Computed properties of Ag2SnP2 (P-3m1)

This crystal was modelled from Cu2SnP2 (P-3m1) by replacing Cu by Ag.

How was it computed?
We optimised the atoms and lattice with plane-wave r2SCAN in VASP, keeping the symmetry. We then ran the hybrid HSE06 (VASP) on the result. For comparison we relaxed it with PBEsol (GPAW) and the machine-learned potential PET-MAD-S 1.6.

Computing times, on virtual CPUs of a shared AMD EPYC server
Method | k-points | One run
r2SCAN (VASP) | 10×10×5 | not given
PBEsol (GPAW) | 10×10×5 | 81 s on 2 CPUs
MS-B86bl (VASP) | 10×10×5 | not given
LAK (VASP) | 10×10×5 | not given
HSE06 (VASP) | 8×8×4 | not given
PET-MAD-S 1.6 | n/a | under 1 s on 1 CPU
One run is the wall time to compute the 5-atom cell from scratch, at fixed geometry with those k-points, plus any analysis of its bands, orbitals and charges, which differs between methods. HSE06 (VASP) takes its exact exchange from every second k-point along each axis.

The formation energy's elemental references include orthorhombic P. HSE06 tends to make a metal's bands too wide and its moments too large, so a GGA is often nearer to measurement. The density of states is a broadened average over interpolated bands, and can be 20% or more from the value at the Fermi level itself.

Where are the atoms?
The crystal is trigonal (P-3m1). Its primitive cell in extended XYZ format, in Å:
5
Lattice="3.9831 0 0 -1.9916 3.4495 0 0 0 7.133" pbc="T T T"
P 0 2.3 5.579
P 1.992 1.15 1.554
Ag 0 2.3 2.783
Ag 1.992 1.15 4.35
Sn 0 0 0

What does the calculation predict?
Property | r2SCAN | HSE06 | PBEsol | PET-MAD-S 1.6
Formation energy (eV/atom) | 0.150 | n/a | 0.104 | 0.159
Volume per atom (Å³) | 19.60 | n/a | 19.08 | 19.61
Bulk modulus (GPa) | n/a | n/a | n/a | 78
Density of states at E_F (states/eV per atom) | 0.38 | 0.25 | 0.41 | n/a

It has no band gap in r2SCAN, and the states at the Fermi level are mainly P p and Ag d. It has none in HSE06 either.

What is known of its stability?
At 0 K, PET-MAD-S 1.6 finds no imaginary vibration in a supercell of 20 atoms. In r2SCAN it is unstable against its elements.